Relaxed structures: Tl6TeO6

A uniaxial stress strained Tl6TeO6 along [1-100]. Positive strain is tensile. The atoms and the rest of the lattice relaxed, so that the only stress is the imposed one.

Tl6TeO6 (R-3), +0.75% uniaxial strain along [1-100], relaxed in PBE (VASP):
{"group": "P-1", "cell": {"a": 6.731, "b": 6.752, "c": 6.754, "alpha": 92.66, "beta": 92.81, "gamma": 91.8}, "sites": [["O", "2i", 0.0347, 0.9604, 0.7121], ["O", "2i", 0.0408, 0.2873, 0.9671], ["O", "2i", 0.2886, 0.9605, 0.0411], ["Te", "1a", 0, 0, 0], ["Tl", "2i", 0.1249, 0.2609, 0.553], ["Tl", "2i", 0.2624, 0.5536, 0.1264], ["Tl", "2i", 0.4477, 0.8739, 0.7381]]}

Tl6TeO6 (R-3), +1.5% uniaxial strain along [1-100], relaxed in PBE (VASP):
{"group": "P-1", "cell": {"a": 6.72, "b": 6.764, "c": 6.766, "alpha": 93.07, "beta": 93.28, "gamma": 91.27}, "sites": [["O", "2i", 0.0329, 0.9622, 0.712], ["O", "2i", 0.0404, 0.2867, 0.9714], ["O", "2i", 0.2894, 0.9579, 0.0411], ["Te", "1a", 0, 0, 0], ["Tl", "2i", 0.1238, 0.2601, 0.5531], ["Tl", "2i", 0.2632, 0.5547, 0.1267], ["Tl", "2i", 0.448, 0.8736, 0.7378]]}

Tl6TeO6 (R-3), +2.25% uniaxial strain along [1-100], relaxed in PBE (VASP):
{"group": "P-1", "cell": {"a": 6.709, "b": 6.776, "c": 6.78, "alpha": 93.56, "beta": 90.65, "gamma": 93.64}, "sites": [["O", "2i", 0.0321, 0.7119, 0.9643], ["O", "2i", 0.0398, 0.9767, 0.2861], ["O", "2i", 0.2902, 0.0413, 0.9554], ["Te", "1a", 0, 0, 0], ["Tl", "2i", 0.1224, 0.5525, 0.2592], ["Tl", "2i", 0.2639, 0.1264, 0.5557], ["Tl", "2i", 0.4484, 0.7375, 0.8733]]}

Tl6TeO6 (R-3), +2.25% uniaxial strain along [1-100], other dimensions held, relaxed in PBE (VASP):
{"group": "P-1", "cell": {"a": 6.769, "b": 6.769, "c": 6.848, "alpha": 93.14, "beta": 93.14, "gamma": 91.83}, "sites": [["O", "2i", 0.0353, 0.9726, 0.2862], ["O", "2i", 0.0361, 0.7117, 0.9645], ["O", "2i", 0.2874, 0.0371, 0.9738], ["Te", "1a", 0, 0, 0], ["Tl", "2i", 0.1218, 0.55, 0.2598], ["Tl", "2i", 0.2583, 0.121, 0.5522], ["Tl", "2i", 0.4466, 0.7392, 0.8761]]}
